Relaxed structures: Nb2Al3Pt3

In Nb2Al3Pt3, a fraction x of the Nb atoms was replaced by Ti. Every composition used one cell of 16 atoms with 4 of these sites, and the atoms and the lattice relaxed.

Nb2Al3Pt3 (Pmmn), relaxed in r2SCAN (our DFT code):
{"group": "Pmmn", "origin": 2, "cell": {"a": 3.93, "b": 8.139, "c": 7.847}, "sites": [["Al", "2b", 0.25, 0.75, 0.8662], ["Al", "4e", 0.25, 0.508, 0.1403], ["Nb", "2a", 0.25, 0.25, 0.3874], ["Nb", "2a", 0.25, 0.25, 0.8941], ["Pt", "2b", 0.25, 0.75, 0.3693], ["Pt", "4e", 0.25, 0.5061, 0.6371]]}

Nb2Al3Pt3 (Pmmn), relaxed in PBEsol (our DFT code):
{"group": "Pmmn", "origin": 2, "cell": {"a": 3.927, "b": 8.089, "c": 7.798}, "sites": [["Al", "2b", 0.25, 0.75, 0.8647], ["Al", "4e", 0.25, 0.5085, 0.1408], ["Nb", "2a", 0.25, 0.25, 0.3869], ["Nb", "2a", 0.25, 0.25, 0.8948], ["Pt", "2b", 0.25, 0.75, 0.3706], ["Pt", "4e", 0.25, 0.5045, 0.6348]]}

Nb2Al3Pt3 (Pmmn), relaxed in BEEF-vdW (VASP):
{"group": "Pmmn", "origin": 2, "cell": {"a": 3.964, "b": 8.215, "c": 7.882}, "sites": [["Al", "2b", 0.25, 0.75, 0.8661], ["Al", "4e", 0.25, 0.5076, 0.1378], ["Nb", "2a", 0.25, 0.25, 0.385], ["Nb", "2a", 0.25, 0.25, 0.8957], ["Pt", "2b", 0.25, 0.75, 0.3687], ["Pt", "4e", 0.25, 0.506, 0.637]]}

Nb2Al3Pt3 (Pmmn), relaxed in r2SCAN+D3(BJ) (our DFT code):
{"group": "Pmmn", "origin": 2, "cell": {"a": 3.909, "b": 8.099, "c": 7.805}, "sites": [["Al", "2b", 0.25, 0.75, 0.8669], ["Al", "4e", 0.25, 0.5077, 0.1391], ["Nb", "2a", 0.25, 0.25, 0.3865], ["Nb", "2a", 0.25, 0.25, 0.8939], ["Pt", "2b", 0.25, 0.75, 0.3693], ["Pt", "4e", 0.25, 0.506, 0.6374]]}

Nb2Al3Pt3 (Pmmn), relaxed in HSE06 (our DFT code):
{"group": "Pmmn", "origin": 2, "cell": {"a": 3.926, "b": 8.077, "c": 7.866}, "sites": [["Al", "2b", 0.25, 0.75, 0.8657], ["Al", "4e", 0.25, 0.5101, 0.1433], ["Nb", "2a", 0.25, 0.25, 0.3882], ["Nb", "2a", 0.25, 0.25, 0.8958], ["Pt", "2b", 0.25, 0.75, 0.3703], ["Pt", "4e", 0.25, 0.506, 0.637]]}

TiNb3Al6Pt6 (Pmm2), relaxed in PBEsol (our DFT code):
{"group": "Pmm2", "cell": {"a": 3.907, "b": 8.074, "c": 7.794}, "sites": [["Al", "1b", 0, 0.5, 0.5092], ["Al", "1c", 0.5, 0, 0.2394], ["Al", "2g", 0, 0.2546, 0.2322], ["Al", "2h", 0.5, 0.2432, 0.5152], ["Nb", "1a", 0, 0, 0.4877], ["Nb", "1d", 0.5, 0.5, 0.2681], ["Nb", "1d", 0.5, 0.5, 0.7633], ["Pt", "1b", 0, 0.5, 0.0042], ["Pt", "1c", 0.5, 0, 0.7512], ["Pt", "2g", 0, 0.2543, 0.7395], ["Pt", "2h", 0.5, 0.2398, 0.011], ["Ti", "1a", 0, 0, 0.9815]]}

TiNb3Al6Pt6 (Pmm2), relaxed in r2SCAN+D3(BJ) (our DFT code):
{"group": "Pmm2", "cell": {"a": 3.887, "b": 8.082, "c": 7.803}, "sites": [["Al", "1b", 0, 0.5, 0.5067], ["Al", "1c", 0.5, 0, 0.2419], ["Al", "2g", 0, 0.2536, 0.2341], ["Al", "2h", 0.5, 0.2443, 0.513], ["Nb", "1a", 0, 0, 0.4884], ["Nb", "1d", 0.5, 0.5, 0.2666], ["Nb", "1d", 0.5, 0.5, 0.7628], ["Pt", "1b", 0, 0.5, 0.0052], ["Pt", "1c", 0.5, 0, 0.7505], ["Pt", "2g", 0, 0.2557, 0.7369], ["Pt", "2h", 0.5, 0.2373, 0.0138], ["Ti", "1a", 0, 0, 0.9822]]}

TiNbAl3Pt3 (Pmm2), relaxed in PBEsol (our DFT code):
{"group": "Pmm2", "cell": {"a": 3.917, "b": 8.042, "c": 7.766}, "sites": [["Al", "1b", 0, 0.5, 0.5043], ["Al", "1c", 0.5, 0, 0.2393], ["Al", "2g", 0, 0.2516, 0.2335], ["Al", "2h", 0.5, 0.2431, 0.5159], ["Nb", "1a", 0, 0, 0.486], ["Nb", "1d", 0.5, 0.5, 0.7631], ["Pt", "1b", 0, 0.5, 0.0074], ["Pt", "1c", 0.5, 0, 0.7512], ["Pt", "2g", 0, 0.256, 0.7424], ["Pt", "2h", 0.5, 0.2432, 0.0145], ["Ti", "1a", 0, 0, 0.9805], ["Ti", "1d", 0.5, 0.5, 0.2557]]}

TiNbAl3Pt3 (Pmm2), relaxed in BEEF-vdW (VASP):
{"group": "Pmm2", "cell": {"a": 3.953, "b": 8.163, "c": 7.858}, "sites": [["Al", "1b", 0, 0.5, 0.5023], ["Al", "1c", 0.5, 0, 0.241], ["Al", "2g", 0, 0.2509, 0.2364], ["Al", "2h", 0.5, 0.2442, 0.5127], ["Nb", "1a", 0, 0, 0.4852], ["Nb", "1d", 0.5, 0.5, 0.7608], ["Pt", "1b", 0, 0.5, 0.0095], ["Pt", "1c", 0.5, 0, 0.7492], ["Pt", "2g", 0, 0.2576, 0.74], ["Pt", "2h", 0.5, 0.2411, 0.0174], ["Ti", "1a", 0, 0, 0.9822], ["Ti", "1d", 0.5, 0.5, 0.2569]]}

TiNbAl3Pt3 (Pmm2), relaxed in r2SCAN+D3(BJ) (our DFT code):
{"group": "Pmm2", "cell": {"a": 3.899, "b": 8.047, "c": 7.766}, "sites": [["Al", "1b", 0, 0.5, 0.502], ["Al", "1c", 0.5, 0, 0.2413], ["Al", "2g", 0, 0.2505, 0.2352], ["Al", "2h", 0.5, 0.2443, 0.5133], ["Nb", "1a", 0, 0, 0.4866], ["Nb", "1d", 0.5, 0.5, 0.7624], ["Pt", "1b", 0, 0.5, 0.0096], ["Pt", "1c", 0.5, 0, 0.7503], ["Pt", "2g", 0, 0.2574, 0.7403], ["Pt", "2h", 0.5, 0.2413, 0.0169], ["Ti", "1a", 0, 0, 0.9813], ["Ti", "1d", 0.5, 0.5, 0.2552]]}

TiNbAl3Pt3 (Pmm2), relaxed in HSE06 (our DFT code):
{"group": "Pmm2", "cell": {"a": 3.898, "b": 8.072, "c": 7.845}, "sites": [["Al", "1b", 0, 0.5, 0.5043], ["Al", "1c", 0.5, 0, 0.2396], ["Al", "2g", 0, 0.2485, 0.2305], ["Al", "2h", 0.5, 0.2417, 0.5185], ["Nb", "1a", 0, 0, 0.4835], ["Nb", "1d", 0.5, 0.5, 0.7656], ["Pt", "1b", 0, 0.5, 0.014], ["Pt", "1c", 0.5, 0, 0.7486], ["Pt", "2g", 0, 0.2591, 0.7409], ["Pt", "2h", 0.5, 0.2397, 0.0164], ["Ti", "1a", 0, 0, 0.9764], ["Ti", "1d", 0.5, 0.5, 0.2555]]}

Ti3NbAl6Pt6 (Pmm2), relaxed in PBEsol (our DFT code):
{"group": "Pmm2", "cell": {"a": 3.896, "b": 8.015, "c": 7.767}, "sites": [["Al", "1b", 0, 0.5, 0.5105], ["Al", "1c", 0.5, 0, 0.2437], ["Al", "2g", 0, 0.2533, 0.2326], ["Al", "2h", 0.5, 0.2494, 0.5158], ["Nb", "1d", 0.5, 0.5, 0.2638], ["Pt", "1b", 0, 0.5, 0.9986], ["Pt", "1c", 0.5, 0, 0.7464], ["Pt", "2g", 0, 0.2567, 0.7359], ["Pt", "2h", 0.5, 0.239, 0.0089], ["Ti", "1a", 0, 0, 0.4999], ["Ti", "1a", 0, 0, 0.9799], ["Ti", "1d", 0.5, 0.5, 0.7708]]}

Ti3NbAl6Pt6 (Pmm2), relaxed in r2SCAN+D3(BJ) (our DFT code):
{"group": "Pmm2", "cell": {"a": 3.878, "b": 8.016, "c": 7.769}, "sites": [["Al", "1b", 0, 0.5, 0.5081], ["Al", "1c", 0.5, 0, 0.2465], ["Al", "2g", 0, 0.2521, 0.2355], ["Al", "2h", 0.5, 0.2506, 0.5136], ["Nb", "1d", 0.5, 0.5, 0.2624], ["Pt", "1b", 0, 0.5, 0.9993], ["Pt", "1c", 0.5, 0, 0.7447], ["Pt", "2g", 0, 0.2585, 0.7333], ["Pt", "2h", 0.5, 0.2367, 0.0115], ["Ti", "1a", 0, 0, 0.5006], ["Ti", "1a", 0, 0, 0.9808], ["Ti", "1d", 0.5, 0.5, 0.7698]]}

Ti2Al3Pt3 (Pmmn), relaxed in PBEsol (our DFT code):
{"group": "Pmmn", "origin": 2, "cell": {"a": 3.904, "b": 7.973, "c": 7.745}, "sites": [["Al", "2b", 0.25, 0.75, 0.8696], ["Al", "4e", 0.25, 0.5007, 0.1399], ["Pt", "2b", 0.25, 0.75, 0.3726], ["Pt", "4e", 0.25, 0.5081, 0.6376], ["Ti", "2a", 0.25, 0.25, 0.3964], ["Ti", "2a", 0.25, 0.25, 0.8763]]}

Ti2Al3Pt3 (Pmmn), relaxed in BEEF-vdW (VASP):
{"group": "Pmmn", "origin": 2, "cell": {"a": 3.943, "b": 8.087, "c": 7.838}, "sites": [["Al", "2b", 0.25, 0.75, 0.8721], ["Al", "4e", 0.25, 0.0003, 0.1365], ["Pt", "2b", 0.25, 0.75, 0.3703], ["Pt", "4e", 0.25, 0.5102, 0.6408], ["Ti", "2a", 0.25, 0.25, 0.3946], ["Ti", "2a", 0.25, 0.25, 0.8772]]}

Ti2Al3Pt3 (Pmmn), relaxed in r2SCAN+D3(BJ) (our DFT code):
{"group": "Pmmn", "origin": 2, "cell": {"a": 3.887, "b": 7.969, "c": 7.743}, "sites": [["Al", "2b", 0.25, 0.75, 0.8721], ["Al", "4e", 0.25, 0.0005, 0.1372], ["Pt", "2b", 0.25, 0.75, 0.3712], ["Pt", "4e", 0.25, 0.5098, 0.6401], ["Ti", "2a", 0.25, 0.25, 0.3955], ["Ti", "2a", 0.25, 0.25, 0.8755]]}
